Computed properties of Ba2ZrVS6 (P-3m1)

Ba2ZrVS6 was modelled from Sr2ZrTiS6 (P-3m1; itself made from BaTiS3 by substitution) by replacing Ti by V, then replacing Sr by Ba.

GPAW relaxed the cell in PBE, with GPAW's PBE PAW data sets, plane waves to 550 eV, Gaussian smearing of 0.1 eV. That geometry also served for r2SCAN (Quantum ESPRESSO). A copy was also relaxed with the machine-learned potential SevenNet-l3i5.

Computing times, on virtual CPUs of a shared server
Method | k-points | One run
PBE (GPAW) | 6×6×6 | 3.1 min on 8 CPUs
r2SCAN (Quantum ESPRESSO) | 6×6×6 | not given
SevenNet-l3i5 | n/a | under 1 s on 1 CPU
One run is the wall time to compute the 10-atom cell from scratch, at fixed geometry with those k-points, plus any analysis of its bands, orbitals and charges, which differs between methods.

A machine-learned potential finds that this structure, once disturbed, distorts and gains at least 14 meV per atom. The density of states is a broadened average over interpolated bands, and can be 20% or more from the value at the Fermi level itself. The formation energy's elemental references include the S8 molecule. The spins were started parallel, and another order may lie lower.

The crystal is trigonal (P-3m1). Its primitive cell in extended XYZ format, in Å:
10
Lattice="6.8584 0 0 -3.4292 5.9395 0 0 0 5.9114" pbc="T T T"
S 5.139 0.993 4.541
S 1.71 4.947 1.371
S 0 1.985 1.371
S 3.429 3.954 4.541
S -1.71 4.947 1.371
S 1.719 0.993 4.541
V 0 0 0
Ba 0 3.96 4.582
Ba 3.429 1.98 1.33
Zr 0 0 2.956

At 0 K, SevenNet-l3i5 finds almost no stiffness against one strain.

Property | Method and value
Formation energy (eV/atom) | PBE gives −1.582, SevenNet-l3i5 gives −1.574
Spin moment per atom (μB) | PBE gives 0.06, r2SCAN gives 0.00
Volume per atom (Å³) | PBE gives 24.08, SevenNet-l3i5 gives 24.44
Density of states at E_F (states/eV per atom) | PBE gives 0.37, r2SCAN gives 0.25

It has no band gap in PBE, and the states at the Fermi level are mainly V d and S p.